Monoclinic Mn2Al3Cd9 from first principles

Mn2Al3Cd9 was modelled from MnAl6 (Cmcm) by replacing 75% of the Al by Cd in an ordered pattern.

How was it computed?
r2SCAN: meta-GGA DFT (VASP), gave the structure
PBEsol: plane-wave DFT (GPAW), relaxed for itself
PET-OMat-S: machine-learned potential, relaxed for itself

Computing times, on virtual CPUs of a shared AMD EPYC server
Method | k-points | One run
r2SCAN (VASP) | 6×6×4 | not given
PBEsol (GPAW) | 6×6×4 | 6.3 min on 8 CPUs
PET-OMat-S | n/a | under 1 s on 1 CPU
PBEsol+DMFT (w2dynamics) | 6×6×4 | not given
One run is the wall time to compute the 14-atom cell from scratch, at fixed geometry with those k-points, plus any analysis of its bands, orbitals and charges, which differs between methods. DMFT's k-points and times are for primitive cells, which can have fewer atoms, and one run covers its bands and all the iterations of its loop.

r2SCAN tends to overstate a metal's moments. The formation energy's elemental references include antiferromagnetic fcc Mn. The density of states is a broadened average over interpolated bands, and can be 20% or more from the value at the Fermi level itself. The spins were started parallel, and another order may lie lower.

Where are the atoms?
data_Mn2Al3Cd9
_symmetry_space_group_name_H-M 'C2'
_symmetry_Int_Tables_number 5
_cell_length_a 7.094
_cell_length_b 8.296
_cell_length_c 9.612
_cell_angle_alpha 90
_cell_angle_beta 93.4
_cell_angle_gamma 90
loop_
_atom_site_label
_atom_site_fract_x
_atom_site_fract_y
_atom_site_fract_z
Al1 0 0.8298 0
Cd1 0 0.183 0
Cd2 0 0.1784 0.5
Cd3 0 0.8131 0.5
Cd4 0.3582 0.008 0.0958
Al2 0.1357 0.4972 0.6032
Cd5 0.1988 0.3198 0.251
Cd6 0.2019 0.6794 0.2485
Mn1 0.04 0.9935 0.2497

What is known of its stability?
At 0 K, PET-OMat-S finds no imaginary vibration in a supercell of 56 atoms. In r2SCAN it is unstable against its elements.

What does the calculation predict?
Property | r2SCAN | PBEsol | PET-OMat-S
Formation energy (eV/atom) | 0.114 | 0.144 | 0.123
Spin moment per atom (μB) | 0.51 | 0.38 | n/a
Volume per atom (Å³) | 20.17 | 18.86 | 19.65
Bulk modulus (GPa) | n/a | n/a | 68
Density of states within 0.4 eV of E_F (states/eV per atom) | 0.39 | 0.50 | n/a

It has no band gap in r2SCAN, and the states at the Fermi level are mainly Mn d and Cd p. Dynamical mean-field theory (PBEsol+DMFT in w2dynamics; U = 6 eV and J = 0.76 eV on Mn d) describes the paramagnet at 600 K. Such results depend on U and J. The paramagnet is a metal whose carriers scatter strongly off the large moments of Mn, so no mass enhancement is given. It has unscreened d moments of up to 3.2 μB.